Relaxed structures: MoW3S2Se6

Biaxial strain was applied to a sheet of MoW3S2Se6 in its plane. Positive strain is tensile. Only the atoms relaxed in the strained cells.

A sheet of MoW3S2Se6, relaxed in PBE (VASP):
12
Lattice="-3.2885 5.6899 0 -3.2885 -5.6899 0 0 0 16.402" pbc="T T F"
Se -3.288 -3.85 6.498
Se -3.288 1.843 6.497
S -4.93 -1.008 6.672
S -1.647 -1.008 6.672
W -3.288 -1.93 8.19
W -4.927 0.868 8.188
W -1.65 0.868 8.188
Mo -3.288 3.753 8.195
Se -3.288 -3.85 9.865
Se -4.933 -1.01 9.906
Se -1.643 -1.01 9.906
Se -3.288 1.841 9.869

A sheet of MoW3S2Se6, relaxed in LAK (VASP):
12
Lattice="-3.3118 5.73 0 -3.3118 -5.73 0 0 0 16.402" pbc="T T F"
Se -3.312 -3.878 6.52
Se -3.312 1.846 6.51
S -4.957 -1.01 6.682
S -1.666 -1.01 6.682
W -3.312 -1.94 8.193
W -4.958 0.872 8.189
W -1.665 0.872 8.189
Mo -3.312 3.779 8.197
Se -3.312 -3.877 9.844
Se -4.962 -1.013 9.893
Se -1.662 -1.013 9.893
Se -3.312 1.846 9.855

A sheet of MoW3S2Se6, -3% biaxial strain in its plane, relaxed in PBE (VASP):
12
Lattice="-3.1898 5.5191 0 -3.1898 -5.5191 0 0 0 16.402" pbc="T T F"
Se -3.19 -3.735 6.456
Se -3.19 1.789 6.457
S -4.785 -0.978 6.639
S -1.595 -0.978 6.639
W -3.19 -1.879 8.189
W -4.78 0.848 8.188
W -1.599 0.848 8.188
Mo -3.19 3.635 8.194
Se -3.19 -3.735 9.907
Se -4.787 -0.98 9.938
Se -1.592 -0.98 9.938
Se -3.19 1.787 9.91

A sheet of MoW3S2Se6, -1.5% biaxial strain in its plane, relaxed in PBE (VASP):
12
Lattice="-3.2391 5.6045 0 -3.2391 -5.6045 0 0 0 16.402" pbc="T T F"
Se -3.239 -3.792 6.477
Se -3.239 1.816 6.477
S -4.858 -0.993 6.656
S -1.621 -0.993 6.656
W -3.239 -1.905 8.19
W -4.853 0.858 8.188
W -1.625 0.858 8.188
Mo -3.239 3.694 8.195
Se -3.239 -3.793 9.886
Se -4.86 -0.995 9.922
Se -1.618 -0.995 9.922
Se -3.239 1.814 9.889

A sheet of MoW3S2Se6, +1.5% biaxial strain in its plane, relaxed in PBE (VASP):
12
Lattice="-3.3378 5.7752 0 -3.3378 -5.7752 0 0 0 16.402" pbc="T T F"
Se -3.338 -3.907 6.517
Se -3.338 1.869 6.515
S -5.002 -1.022 6.688
S -1.673 -1.022 6.688
W -3.338 -1.956 8.191
W -5 0.878 8.187
W -1.676 0.878 8.187
Mo -3.338 3.812 8.196
Se -3.338 -3.908 9.845
Se -3.338 1.867 9.849
Se -5.006 -1.025 9.89
Se -1.669 -1.025 9.89

A sheet of MoW3S2Se6, +3% biaxial strain in its plane, relaxed in PBE (VASP):
12
Lattice="-3.3871 5.8605 0 -3.3871 -5.8605 0 0 0 16.402" pbc="T T F"
Se -3.387 -3.965 6.535
Se -3.387 1.895 6.533
S -5.075 -1.036 6.704
S -1.7 -1.036 6.704
W -3.387 -1.981 8.191
W -5.073 0.887 8.187
W -1.701 0.887 8.187
Mo -3.387 3.871 8.196
Se -3.387 -3.966 9.826
Se -3.387 1.894 9.831
Se -5.079 -1.039 9.875
Se -1.695 -1.039 9.875

A sheet of MoW3S2Se6, +3% biaxial strain in its plane, relaxed in LAK (VASP):
12
Lattice="-3.4117 5.9027 0 -3.4117 -5.9027 0 0 0 16.402" pbc="T T F"
Se -3.412 1.896 6.545
Se -3.412 -3.994 6.555
S -5.103 -1.038 6.712
S -1.721 -1.038 6.712
W -3.412 -1.99 8.193
W -5.106 0.892 8.188
W -1.717 0.892 8.188
Mo -3.412 3.897 8.198
Se -3.412 -3.992 9.806
Se -3.412 1.898 9.82
Se -5.108 -1.042 9.863
Se -1.715 -1.042 9.863
